Computed properties of Ge2AlTaO6 (R3)

The starting structure is that of MgTiO3 (R-3), with Mg replaced by Ge and Ti replaced by equal parts of Al and Ta in one ordered arrangement.

The geometry is from r2SCAN+rVV10 (VASP, 520 eV cutoff) under symmetry constraints. Single-point runs followed with the hybrid HSE06 (VASP) and mTASK (VASP). Values from rev-vdW-DF2 (VASP) follow a separate relaxation.

Computing times, on virtual CPUs of a shared Intel Xeon server
Method | k-points | One run
r2SCAN+rVV10 (VASP) | 6×6×6 | 3.8 min on 12 CPUs
rev-vdW-DF2 (VASP) | 6×6×6 | 2.1 min on 4 CPUs
mTASK (VASP) | 6×6×6 | 4.4 min on 2 CPUs
HSE06 (VASP) | 3×3×3 | 5.8 min on 8 CPUs
One run is the wall time to compute the 10-atom cell from scratch, at fixed geometry with those k-points, plus any analysis of its bands, orbitals and charges, which differs between methods.

mTASK is a more strongly nonlocal form of the meta-GGA TASK, made for the gaps of low-dimensional materials.

Property | Method and value
Band gap (eV) | r2SCAN+rVV10 gives 2.35, HSE06 gives 2.98, rev-vdW-DF2 gives 2.24, mTASK gives 3.06
Formation energy (eV/atom) | r2SCAN+rVV10 gives −2.408, rev-vdW-DF2 gives −2.357
Volume per atom (Å³) | r2SCAN+rVV10 gives 13.75, rev-vdW-DF2 gives 14.23
Harmonic-mean electron mass (m_e) | r2SCAN+rVV10 gives 1.837
Harmonic-mean hole mass (m_e) | r2SCAN+rVV10 gives 0.59, rev-vdW-DF2 gives 0.63

In r2SCAN+rVV10 the gap is indirect; the valence edge is mainly O p and Ge s; the conduction edge is mainly Ta d.

{"space_group": "R3 (No. 146, hexagonal axes)", "abc_angstrom": [4.955, 4.955, 19.402], "angles": [90, 90, 120], "sites": [["O", "9b", 0.3445, 0.3313, 0.1124], ["O", "9b", 0.3465, 0.0143, 0.2209], ["Al", "3a", 0, 0, 0.8328], ["Ge", "3a", 0, 0, 0.394], ["Ge", "3a", 0, 0, 0.6062], ["Ta", "3a", 0, 0, 0.1672]]}

Ta has 6 O at 1.98 Å; Al has 6 O at 1.90 to 1.91 Å; Ge has 3 O at 1.97 Å.